Relaxed structures: TiC

Biaxial strain was applied to TiC in the (110) plane. Positive strain is tensile. The atoms and the rest of the lattice relaxed, so that the only stress is the imposed one.

TiC (Fm-3m), relaxed in rVV10 (VASP):
{"group": "Fm-3m", "cell": {"a": 4.357}, "sites": [["C", "4b", 0, 0, 0.5], ["Ti", "4a", 0, 0, 0]]}

TiC (Fm-3m), -0.8% biaxial strain in the (110) plane, relaxed in PBEsol (our DFT code):
{"group": "Immm", "cell": {"a": 3.011, "b": 3.05, "c": 4.259}, "sites": [["C", "2c", 0, 0, 0.5], ["Ti", "2a", 0, 0, 0]]}

TiC (Fm-3m), -0.8% biaxial strain in the (110) plane, relaxed in rVV10 (VASP):
{"group": "Immm", "cell": {"a": 3.056, "b": 3.095, "c": 4.322}, "sites": [["C", "2c", 0, 0, 0.5], ["Ti", "2a", 0, 0, 0]]}

TiC (Fm-3m), -0.8% biaxial strain in the (110) plane, relaxed in r2SCAN (our DFT code):
{"group": "Immm", "cell": {"a": 3.036, "b": 3.074, "c": 4.293}, "sites": [["C", "2c", 0, 0, 0.5], ["Ti", "2a", 0, 0, 0]]}

TiC (Fm-3m), +0.8% biaxial strain in the (110) plane, relaxed in PBEsol (our DFT code):
{"group": "Immm", "cell": {"a": 3.022, "b": 3.06, "c": 4.328}, "sites": [["C", "2c", 0, 0, 0.5], ["Ti", "2a", 0, 0, 0]]}

TiC (Fm-3m), +0.8% biaxial strain in the (110) plane, relaxed in rVV10 (VASP):
{"group": "Immm", "cell": {"a": 3.067, "b": 3.105, "c": 4.392}, "sites": [["C", "2c", 0, 0, 0.5], ["Ti", "2a", 0, 0, 0]]}

TiC (Fm-3m), +0.8% biaxial strain in the (110) plane, relaxed in r2SCAN (our DFT code):
{"group": "Immm", "cell": {"a": 3.047, "b": 3.085, "c": 4.362}, "sites": [["C", "2c", 0, 0, 0.5], ["Ti", "2a", 0, 0, 0]]}

TiC (Fm-3m), +1.6% biaxial strain in the (110) plane, relaxed in PBEsol (our DFT code):
{"group": "Immm", "cell": {"a": 3.009, "b": 3.084, "c": 4.362}, "sites": [["C", "2c", 0, 0, 0.5], ["Ti", "2a", 0, 0, 0]]}

TiC (Fm-3m), +1.6% biaxial strain in the (110) plane, relaxed in rVV10 (VASP):
{"group": "Immm", "cell": {"a": 3.054, "b": 3.13, "c": 4.427}, "sites": [["C", "2c", 0, 0, 0.5], ["Ti", "2a", 0, 0, 0]]}

TiC (Fm-3m), +1.6% biaxial strain in the (110) plane, relaxed in r2SCAN (our DFT code):
{"group": "Immm", "cell": {"a": 3.035, "b": 3.109, "c": 4.397}, "sites": [["C", "2c", 0, 0, 0.5], ["Ti", "2a", 0, 0, 0]]}

TiC (Fm-3m), +1.6% biaxial strain in the (110) plane, relaxed in RPBE (SIESTA):
{"group": "Immm", "cell": {"a": 3.059, "b": 3.134, "c": 4.431}, "sites": [["C", "2c", 0, 0, 0.5], ["Ti", "2a", 0, 0, 0]]}

TiC (Fm-3m), +1.6% biaxial strain in the (110) plane, other dimensions held, relaxed in PBEsol (our DFT code):
{"group": "Immm", "cell": {"a": 3.036, "b": 3.084, "c": 4.362}, "sites": [["C", "2c", 0, 0, 0.5], ["Ti", "2a", 0, 0, 0]]}

TiC (Fm-3m), +1.6% biaxial strain in the (110) plane, other dimensions held, relaxed in rVV10 (VASP):
{"group": "Immm", "cell": {"a": 3.081, "b": 3.13, "c": 4.427}, "sites": [["C", "2c", 0, 0, 0.5], ["Ti", "2a", 0, 0, 0]]}

TiC (Fm-3m), +1.6% biaxial strain in the (110) plane, other dimensions held, relaxed in r2SCAN (our DFT code):
{"group": "Immm", "cell": {"a": 3.06, "b": 3.109, "c": 4.397}, "sites": [["C", "2c", 0, 0, 0.5], ["Ti", "2a", 0, 0, 0]]}
